Relaxed structures: WMo3S4Te4

Biaxial strain was applied to WMo3S4Te4 in the (001) plane. Positive strain is tensile. Indices refer to the conventional cell of the ordered crystal (Pm). The atoms and the rest of the lattice relaxed, so that the only stress is the imposed one.

WMo3S4Te4 (Pm), -3% biaxial strain in the (001) plane, relaxed in rev-vdW-DF2 (VASP):
{"group": "Pm", "cell": {"a": 5.591, "b": 3.244, "c": 13.777, "beta": 90.09}, "sites": [["Mo", "1a", 0.3337, 0, 0.7424], ["Mo", "1b", 0.1683, 0.5, 0.2668], ["Mo", "1b", 0.8329, 0.5, 0.7435], ["S", "1a", 0.3323, 0, 0.3786], ["S", "1a", 0.6657, 0, 0.8522], ["S", "1b", 0.1649, 0.5, 0.6338], ["S", "1b", 0.8357, 0.5, 0.3784], ["Te", "1a", 0.3339, 0, 0.1252], ["Te", "1a", 0.6666, 0, 0.5994], ["Te", "1b", 0.1678, 0.5, 0.8854], ["Te", "1b", 0.8322, 0.5, 0.1252], ["W", "1a", 0.666, 0, 0.2691]]}

WMo3S4Te4 (Pm), -1.5% biaxial strain in the (001) plane, relaxed in rev-vdW-DF2 (VASP):
{"group": "Pm", "cell": {"a": 5.677, "b": 3.294, "c": 13.67, "beta": 90.09}, "sites": [["Mo", "1a", 0.334, 0, 0.7425], ["Mo", "1b", 0.1681, 0.5, 0.2666], ["Mo", "1b", 0.8332, 0.5, 0.7436], ["S", "1a", 0.3322, 0, 0.378], ["S", "1a", 0.6659, 0, 0.8518], ["S", "1b", 0.1652, 0.5, 0.6345], ["S", "1b", 0.8351, 0.5, 0.3777], ["Te", "1a", 0.3338, 0, 0.1255], ["Te", "1a", 0.6672, 0, 0.5999], ["Te", "1b", 0.1682, 0.5, 0.8852], ["Te", "1b", 0.8317, 0.5, 0.1256], ["W", "1a", 0.6656, 0, 0.269]]}

WMo3S4Te4 (Pm), +1.5% biaxial strain in the (001) plane, relaxed in rev-vdW-DF2 (VASP):
{"group": "Pm", "cell": {"a": 5.85, "b": 3.395, "c": 13.477, "beta": 90.09}, "sites": [["Mo", "1a", 0.3334, 0, 0.7427], ["Mo", "1b", 0.1689, 0.5, 0.2664], ["Mo", "1b", 0.8324, 0.5, 0.7437], ["S", "1a", 0.3336, 0, 0.3768], ["S", "1a", 0.665, 0, 0.8507], ["S", "1b", 0.1643, 0.5, 0.6358], ["S", "1b", 0.835, 0.5, 0.3765], ["Te", "1a", 0.3348, 0, 0.1264], ["Te", "1a", 0.6669, 0, 0.6007], ["Te", "1b", 0.1681, 0.5, 0.8846], ["Te", "1b", 0.8318, 0.5, 0.1267], ["W", "1a", 0.6659, 0, 0.269]]}

WMo3S4Te4 (Pm), +3% biaxial strain in the (001) plane, relaxed in rev-vdW-DF2 (VASP):
{"group": "Pm", "cell": {"a": 5.937, "b": 3.445, "c": 13.38, "beta": 90.05}, "sites": [["Mo", "1a", 0.3334, 0, 0.7427], ["Mo", "1b", 0.169, 0.5, 0.2663], ["Mo", "1b", 0.8325, 0.5, 0.7438], ["S", "1a", 0.3337, 0, 0.3763], ["S", "1a", 0.6647, 0, 0.8503], ["S", "1b", 0.1644, 0.5, 0.6362], ["S", "1b", 0.8342, 0.5, 0.376], ["Te", "1a", 0.3352, 0, 0.1268], ["Te", "1a", 0.6675, 0, 0.601], ["Te", "1b", 0.1682, 0.5, 0.8843], ["Te", "1b", 0.8317, 0.5, 0.1272], ["W", "1a", 0.6656, 0, 0.2691]]}

WMo3S4Te4 (Pm), +3% biaxial strain in the (001) plane, other dimensions held, relaxed in rev-vdW-DF2 (VASP):
{"group": "Pm", "cell": {"a": 5.937, "b": 3.445, "c": 13.58, "beta": 90.08}, "sites": [["Mo", "1a", 0.3333, 0, 0.7427], ["Mo", "1b", 0.1691, 0.5, 0.2663], ["Mo", "1b", 0.8326, 0.5, 0.7435], ["S", "1a", 0.3341, 0, 0.3748], ["S", "1a", 0.6649, 0, 0.8484], ["S", "1b", 0.1644, 0.5, 0.6378], ["S", "1b", 0.8342, 0.5, 0.3746], ["Te", "1a", 0.3348, 0, 0.1286], ["Te", "1a", 0.6671, 0, 0.6026], ["Te", "1b", 0.168, 0.5, 0.8826], ["Te", "1b", 0.8319, 0.5, 0.1292], ["W", "1a", 0.6657, 0, 0.269]]}
